Crystal record: TaCoNi2 (P4/mmm)

The starting structure is a calculated one from the Alexandria database (agm003187024).

Our DFT code relaxed the cell in r2SCAN, with our DFT code's soft PAW datasets, plane waves to 500 eV, Gaussian smearing of 0.1 eV. A copy was also relaxed with the hybrid HSE06 (our DFT code), PBEsol (our DFT code) and the machine-learned potential SevenNet-l3i5.

Computing times, on virtual CPUs of a shared AMD EPYC server
Method | k-points | One run
r2SCAN (our DFT code) | 10×10×9 | 43 s on 1 CPU
r2SCAN (VASP) | 10×10×9 | not given
PBEsol (our DFT code) | 10×10×9 | 24 s on 1 CPU
r2SCAN+SOC (VASP) | 10×10×9 | not given
r2SCAN+rVV10 (our DFT code) | 10×10×9 | 63 s on 1 CPU
OFR2 (VASP) | 10×10×9 | not given
HSE06 (our DFT code) | 8×8×7 | 54 s on 2 CPUs
HSE12s (our DFT code) | 8×8×7 | 57 s on 2 CPUs
RPA@PBEsol (VASP) | n/a | not given
SevenNet-l3i5 | n/a | under 1 s on 1 CPU
One run is the wall time to compute the 4-atom cell from scratch, at fixed geometry with those k-points, plus any analysis of its bands, orbitals and charges, which differs between methods. The RPA's time for a cell covers about twenty starts of its program, on the primitive cell and several k-meshes, which count as one run.

The properties listed below are for a state with no moment on Co or Ni. HSE06 tends to make a metal's bands too wide and its moments too large, so a GGA is often nearer to measurement. The density of states is a broadened average over interpolated bands, and can be 20% or more from the value at the Fermi level itself.

The crystal is tetragonal (P4/mmm). Its primitive cell in POSCAR format:
TaCoNi2
1.0
3.5651 0 0
0 3.5651 0
0 0 3.7338
Co Ni Ta
1 2 1
Direct
0.5 0.5 0
0 0.5 0.5
0.5 0 0.5
0 0 0

At 0 K, PBEsol finds no imaginary vibration at the zone centre. The RPA's numerical error is about 5 meV per atom in a crystal with a clear gap and 15 in one without (40 in a magnetic metal), or at times three times that, so it doesn't resolve smaller differences. Its formation energies count from magnetic elements whose own energies can be 0.1 to 0.2 eV per atom off. In RPA@PBEsol (VASP), at the r2SCAN geometry and so with some strain energy, this crystal's formation energy from the elements is −0.263 eV/atom.

Formation energy (eV/atom): r2SCAN gives −0.239, HSE06 gives −0.096, PBEsol gives −0.348, SevenNet-l3i5 gives −0.293
Volume per atom (Å³): r2SCAN gives 11.86, HSE06 gives 11.76, PBEsol gives 11.76, SevenNet-l3i5 gives 12.34
Bulk modulus (GPa): r2SCAN gives 252, HSE06 gives 255, PBEsol gives 255, SevenNet-l3i5 gives 245
Density of states at E_F (states/eV per atom): r2SCAN gives 0.19, HSE06 gives 0.13, PBEsol gives 0.22
Shear modulus (GPa): r2SCAN gives 126, HSE06 gives 125, PBEsol gives 128, SevenNet-l3i5 gives 65
Debye temperature from elasticity (K): r2SCAN gives 462, HSE06 gives 460, PBEsol gives 465, SevenNet-l3i5 gives 338

It has no band gap in r2SCAN, and the states at the Fermi level are mainly Ta d and Ni d. It has none in HSE06 or HSE12s either.